ReFeAs (P-62m)

This crystal was built from MnFeAs (P-62m) by replacing Mn by Re.

Method
We optimised the atoms and lattice with plane-wave PBE, keeping the symmetry. We then ran r2SCAN on the result.

Computing times, on virtual CPUs of a shared Intel Xeon (Granite Rapids) server
Method | k-points | One run
PBE | 6×6×10 | 67 s on 6 CPUs
r2SCAN | 6×6×10 | 3.2 min on 2 CPUs
One run is the wall time to compute the 9-atom cell from scratch, at fixed geometry with those k-points, plus any analysis of its bands, orbitals and charges, which differs between methods.

The cell's proportions changed by 26% as it relaxed. The density of states is a broadened average over interpolated bands, and can be 20% or more from the value at the Fermi level itself. The spins were started parallel, and another order may lie lower.

Structure
{"space_group": "P-62m (No. 189)", "abc_angstrom": [5.914, 5.914, 3.919], "angles": [90, 90, 120], "sites": [["Re", "3g", 0, 0.5869, 0.5], ["Fe", "3f", 0, 0.2531, 0], ["As", "2c", 0.3333, 0.6667, 0], ["As", "1b", 0, 0, 0.5]]}

Properties
Method | Formation energy (eV/atom) | Spin moment per atom (μB) | Volume per atom (Å³) | Density of states at E_F (states/eV per atom)
PBE | 0.154 | 0.09 | 13.19 | 0.70
r2SCAN | n/a | 0.29 | n/a | 0.55

It has no band gap in PBE, and the states at the Fermi level are mainly Fe d and Re d. The machine-learned potential MACE-MPA-0 has no result, as it relaxes the parent to another structure.

Stability
In PBE it is unstable against its elements.